Computed properties of Sc4Rh8Zn2InGa (I4/mmm)

This crystal was derived from Sc2Rh4ZnGa (P4/mmm) by replacing 50% of the Ga by Cd in an ordered pattern, then replacing Cd by In.

We optimised the atoms and lattice with plane-wave r2SCAN in VASP, keeping the symmetry. For comparison we relaxed it with the machine-learned potential PET-OMat-S.

Computing times, on virtual CPUs of a shared AMD EPYC server
Method | k-points | One run
r2SCAN (VASP) | 5×5×5 | 3.8 min on 16 CPUs
OFR2 (VASP) | 5×5×5 | 4.2 min on 8 CPUs
PET-OMat-S | n/a | under 1 s on 1 CPU
One run is the wall time to compute the 16-atom cell from scratch, at fixed geometry with those k-points, plus any analysis of its bands, orbitals and charges, which differs between methods.

The density of states is a broadened average over interpolated bands, and can be 20% or more from the value at the Fermi level itself.

The crystal is tetragonal (I4/mmm). Its primitive cell in extended XYZ format, in Å:
16
Lattice="-4.417 4.417 0 -4.417 -4.417 0 4.417 0 6.2543" pbc="T T T"
Sc 0 0 0
Sc -4.417 0 0
Sc -2.209 -2.209 3.095
Sc -2.209 2.209 3.159
Zn 0 0 3.127
Zn -4.417 0 3.127
In -2.209 -2.209 0
Ga -2.209 2.209 0
Rh -4.473 -2.209 1.578
Rh -4.361 2.209 1.578
Rh 0.056 2.209 4.676
Rh -0.056 -2.209 4.676
Rh -6.626 -0.056 1.578
Rh -2.209 0.056 1.578
Rh 2.209 0.056 4.676
Rh -2.209 -0.056 4.676

Method | Formation energy (eV/atom) | Volume per atom (Å³) | Bulk modulus (GPa) | Density of states within 0.4 eV of E_F (states/eV per atom)
r2SCAN | −0.904 | 15.25 | n/a | 0.31
PET-OMat-S | −0.819 | 15.60 | 148 | n/a

It has no band gap in r2SCAN, and the states at the Fermi level are mainly Rh d and Sc d.

At 0 K, PET-OMat-S finds no imaginary vibration in a supercell of 64 atoms.